Relaxed structures: Mo5CuAl2

One point defect at a time was put into Mo5CuAl2: Cu-on-Al antisite; Mo-on-Cu antisite; Al-on-Mo antisite (next to 4 Al, 2 Cu and 8 Mo). The perfect cell has 32 atoms. Its lattice was held, and the atoms relaxed.

A neutral Cu-on-Al antisite in Mo5CuAl2 (P-4m2), 32-atom cell, relaxed in r2SCAN:
{"group": "Imm2", "cell": {"a": 9.753, "b": 9.753, "c": 10.042}, "sites": [["Al", "2a", 0, 0, 0.3678], ["Al", "2a", 0, 0, 0.8664], ["Al", "2b", 0, 0.5, 0.8648], ["Al", "8e", 0.25, 0.25, 0.6341], ["Cu", "2b", 0, 0.5, 0.3658], ["Cu", "4c", 0.2474, 0, 0.2499], ["Cu", "4c", 0.2482, 0, 0.751], ["Mo", "4c", 0.2476, 0.5, 0.0007], ["Mo", "4c", 0.2482, 0.5, 0.4994], ["Mo", "4d", 0, 0.1237, 0.1178], ["Mo", "4d", 0, 0.1239, 0.6183], ["Mo", "4d", 0, 0.3769, 0.1184], ["Mo", "4d", 0, 0.3773, 0.6151], ["Mo", "8e", 0.1257, 0.2517, 0.3825], ["Mo", "8e", 0.1267, 0.2504, 0.882]]}

A neutral Cu-on-Al antisite in Mo5CuAl2 (P-4m2), 32-atom cell, relaxed in PBEsol:
{"group": "Imm2", "cell": {"a": 9.711, "b": 9.711, "c": 9.978}, "sites": [["Al", "2a", 0, 0, 0.368], ["Al", "2a", 0, 0, 0.8666], ["Al", "2b", 0, 0.5, 0.8653], ["Al", "8e", 0.25, 0.25, 0.6338], ["Cu", "2b", 0, 0.5, 0.3661], ["Cu", "4c", 0.247, 0, 0.2499], ["Cu", "4c", 0.2493, 0, 0.751], ["Mo", "4c", 0.2475, 0.5, 0.0007], ["Mo", "4c", 0.2478, 0.5, 0.4993], ["Mo", "4d", 0, 0.1237, 0.1179], ["Mo", "4d", 0, 0.1239, 0.6183], ["Mo", "4d", 0, 0.3767, 0.119], ["Mo", "4d", 0, 0.3772, 0.6151], ["Mo", "8e", 0.1257, 0.252, 0.3823], ["Mo", "8e", 0.1266, 0.2505, 0.8818]]}

A neutral Mo-on-Cu antisite in Mo5CuAl2 (P-4m2), 32-atom cell, relaxed in r2SCAN:
{"group": "I-4m2", "cell": {"a": 9.753, "c": 10.042}, "sites": [["Al", "8i", 0, 0.2488, 0.6185], ["Al", "8i", 0, 0.2547, 0.1181], ["Cu", "2b", 0, 0, 0.5], ["Cu", "4f", 0, 0.5, 0.5005], ["Mo", "2a", 0, 0, 0], ["Mo", "2c", 0, 0.5, 0.25], ["Mo", "2d", 0, 0.5, 0.75], ["Mo", "4e", 0, 0, 0.2436], ["Mo", "16j", 0.124, 0.2498, 0.3687], ["Mo", "16j", 0.1241, 0.2513, 0.8707]]}

A neutral Mo-on-Cu antisite in Mo5CuAl2 (P-4m2), 32-atom cell, relaxed in PBEsol:
{"group": "I-4m2", "cell": {"a": 9.711, "c": 9.978}, "sites": [["Al", "8i", 0, 0.249, 0.6186], ["Al", "8i", 0, 0.2546, 0.1182], ["Cu", "2b", 0, 0, 0.5], ["Cu", "4f", 0, 0.5, 0.5004], ["Mo", "2a", 0, 0, 0], ["Mo", "2c", 0, 0.5, 0.25], ["Mo", "2d", 0, 0.5, 0.75], ["Mo", "4e", 0, 0, 0.2438], ["Mo", "16j", 0.124, 0.2498, 0.3688], ["Mo", "16j", 0.1242, 0.2513, 0.8707]]}

A neutral Al-on-Mo antisite (next to 4 Al, 2 Cu and 8 Mo) in Mo5CuAl2 (P-4m2), 32-atom cell, relaxed in r2SCAN:
{"group": "I-4m2", "cell": {"a": 9.753, "c": 10.042}, "sites": [["Al", "2b", 0, 0, 0.5], ["Al", "8i", 0, 0.2499, 0.8654], ["Al", "8i", 0, 0.2507, 0.3674], ["Cu", "2c", 0, 0.5, 0.25], ["Cu", "2d", 0, 0.5, 0.75], ["Cu", "4e", 0, 0, 0.257], ["Mo", "2a", 0, 0, 0], ["Mo", "4f", 0, 0.5, 0.5001], ["Mo", "16j", 0.1229, 0.2488, 0.1191], ["Mo", "16j", 0.1243, 0.2526, 0.6179]]}

A neutral Al-on-Mo antisite (next to 4 Al, 2 Cu and 8 Mo) in Mo5CuAl2 (P-4m2), 32-atom cell, relaxed in PBEsol:
{"group": "I-4m2", "cell": {"a": 9.711, "c": 9.978}, "sites": [["Al", "2b", 0, 0, 0.5], ["Al", "8i", 0, 0.25, 0.8656], ["Al", "8i", 0, 0.2512, 0.3672], ["Cu", "2c", 0, 0.5, 0.25], ["Cu", "2d", 0, 0.5, 0.75], ["Cu", "4e", 0, 0, 0.2567], ["Mo", "2a", 0, 0, 0], ["Mo", "4f", 0, 0.5, 0.5002], ["Mo", "16j", 0.123, 0.2487, 0.1191], ["Mo", "16j", 0.1243, 0.2526, 0.618]]}
